Relaxed structures: SrBi2O6

In SrBi2O6, every Sr atom was replaced by Ca or Ba. Each began in the structure of SrBi2O6, and the atoms and the lattice relaxed within its symmetry.

SrBi2O6 (P-31m), relaxed in LDA (ABINIT):
{"group": "P-31m", "cell": {"a": 5.545, "c": 5.214}, "sites": [["Bi", "2d", "1/3", "2/3", 0.5], ["O", "6k", 0, 0.3686, 0.277], ["Sr", "1a", 0, 0, 0]]}

SrBi2O6 (P-31m), relaxed in PBEsol+D3(BJ) (SIESTA):
{"group": "P-31m", "cell": {"a": 5.643, "c": 5.226}, "sites": [["Bi", "2d", "1/3", "2/3", 0.5], ["O", "6k", 0, 0.3713, 0.2698], ["Sr", "1a", 0, 0, 0]]}

CaBi2O6 (P-31m), relaxed in LDA (ABINIT):
{"group": "P-31m", "cell": {"a": 5.511, "c": 4.85}, "sites": [["Bi", "2d", "1/3", "2/3", 0.5], ["Ca", "1a", 0, 0, 0], ["O", "6k", 0, 0.3577, 0.2651]]}

CaBi2O6 (P-31m), relaxed in PBEsol+D3(BJ) (SIESTA):
{"group": "P-31m", "cell": {"a": 5.613, "c": 4.846}, "sites": [["Bi", "2d", "1/3", "2/3", 0.5], ["Ca", "1a", 0, 0, 0], ["O", "6k", 0, 0.3593, 0.2577]]}

BaBi2O6 (P-31m), relaxed in LDA (ABINIT):
{"group": "P-31m", "cell": {"a": 5.578, "c": 5.638}, "sites": [["Ba", "1a", 0, 0, 0], ["Bi", "2d", "1/3", "2/3", 0.5], ["O", "6k", 0, 0.379, 0.2897]]}

BaBi2O6 (P-31m), relaxed in PBEsol+D3(BJ) (SIESTA):
{"group": "P-31m", "cell": {"a": 5.673, "c": 5.602}, "sites": [["Ba", "1a", 0, 0, 0], ["Bi", "2d", "1/3", "2/3", 0.5], ["O", "6k", 0, 0.3825, 0.2806]]}

CaBi2O6 (P-31m), held on the lattice of SrBi2O6, relaxed in r2SCAN (VASP):
{"group": "P-31m", "cell": {"a": 5.586, "c": 5.368}, "sites": [["Bi", "2d", "1/3", "2/3", 0.5], ["Ca", "1a", 0, 0, 0], ["O", "6k", 0, 0.3616, 0.2826]]}

CaBi2O6 (P-31m), held on the lattice of SrBi2O6, relaxed in PBEsol (VASP):
{"group": "P-31m", "cell": {"a": 5.581, "c": 5.345}, "sites": [["Bi", "2d", "1/3", "2/3", 0.5], ["Ca", "1a", 0, 0, 0], ["O", "6k", 0, 0.3609, 0.2802]]}

CaBi2O6 (P-31m), held on the lattice of SrBi2O6, relaxed in LDA (ABINIT):
{"group": "P-31m", "cell": {"a": 5.545, "c": 5.217}, "sites": [["Bi", "2d", "1/3", "2/3", 0.5], ["Ca", "1a", 0, 0, 0], ["O", "6k", 0, 0.359, 0.2775]]}

CaBi2O6 (P-31m), held on the lattice of SrBi2O6, relaxed in PBEsol+D3(BJ) (SIESTA):
{"group": "P-31m", "cell": {"a": 5.643, "c": 5.225}, "sites": [["Bi", "2d", "1/3", "2/3", 0.5], ["Ca", "1a", 0, 0, 0], ["O", "6k", 0, 0.36, 0.2707]]}
